Crystal record: Ru3CoAg (P3m1)

The starting structure is that of Pt2Al3 (P-3m1), with Pt replaced by equal parts of Co and Ag and Al replaced by Ru in one ordered arrangement.

We optimised the atoms and lattice with plane-wave PBEsol in VASP, keeping the symmetry. We then ran r2SCAN (VASP) on the result. For comparison we relaxed it with the machine-learned potential PET-OMat-S.

Computing times, on virtual CPUs of a shared server
Method | k-points | One run
PBEsol (VASP) | 10×10×7 | 2.8 min on 2 CPUs
r2SCAN (VASP) | 10×10×7 | 7.4 min on 4 CPUs
PET-OMat-S | n/a | under 1 s on 1 CPU
One run is the wall time to compute the 5-atom cell from scratch, at fixed geometry with those k-points, plus any analysis of its bands, orbitals and charges, which differs between methods.

A machine-learned potential finds that this structure, once disturbed, distorts and gains at least 269 meV per atom. The density of states is a broadened average over interpolated bands, and can be 20% or more from the value at the Fermi level itself. Bulk Ru3CoAg was computed with parallel spins. At its relaxed geometry under PBEsol, the lower of two antiparallel starts ends within 15 meV per magnetic atom, so the true order is left open.

The crystal is trigonal (P3m1). Its primitive cell in extended XYZ format, in Å:
5
Lattice="3.9846 0 0 -1.9923 3.4507 0 0 0 5.4606" pbc="T T T"
Co 0 2.3 0.528
Ru 0 0 0.668
Ru 0 2.3 3.013
Ru 1.992 1.15 2.075
Ag 1.992 1.15 4.638

Property | PBEsol | PET-OMat-S | r2SCAN
Formation energy (eV/atom) | 0.838 | 0.784 | n/a
Spin moment per atom (μB) | 0.45 | n/a | 0.85
Volume per atom (Å³) | 15.02 | 15.68 | n/a
Density of states at E_F (states/eV per atom) | 1.27 | n/a | 1.08

It has no band gap in PBEsol, and the states at the Fermi level are mainly Ru d and Co d.

At 0 K, PET-OMat-S finds it unstable against strain. In PBEsol it is unstable against its elements.